Co4HfTiSi4 (Cmmm)

This crystal was modelled from Co4HfZrSi4 (Cmmm; itself made from Co2ZrSi2 by substitution) by replacing Zr by Ti.

Method
The geometry is from PBE (VASP, 500 eV cutoff) under symmetry constraints. Values from the machine-learned potential PET-OMat-S follow a separate relaxation.

Computing times, on virtual CPUs of a shared server
Method | k-points | One run
PBE (VASP) | 7×7×6 | 3.3 min on 1 CPU
PET-OMat-S | n/a | under 1 s on 1 CPU
One run is the wall time to compute the 10-atom cell from scratch, at fixed geometry with those k-points, plus any analysis of its bands, orbitals and charges, which differs between methods.

The density of states is a broadened average over interpolated bands, and can be 20% or more from the value at the Fermi level itself. The properties listed below are for a state with no moment on Co.

Structure
{"space_group": "Cmmm (No. 65)", "abc_angstrom": [5.223, 9.618, 5.223], "angles": [90, 90, 90], "sites": [["Si", "4i", 0, 0.3796, 0], ["Si", "4j", 0, 0.12, 0.5], ["Co", "8m", 0.25, 0.25, 0.251], ["Ti", "2c", 0, 0.5, 0.5], ["Hf", "2a", 0, 0, 0]]}

Properties
Property | Method and value
Formation energy (eV/atom) | PBE gives −0.689, PET-OMat-S gives −0.683
Volume per atom (Å³) | PBE gives 13.12, PET-OMat-S gives 13.13
Bulk modulus (GPa) | PET-OMat-S gives 180
Density of states at E_F (states/eV per atom) | PBE gives 0.55

It has no band gap in PBE, and the states at the Fermi level are mainly Co d and Ti d.

Stability
At 0 K, PET-OMat-S finds no imaginary vibration in a supercell of 80 atoms.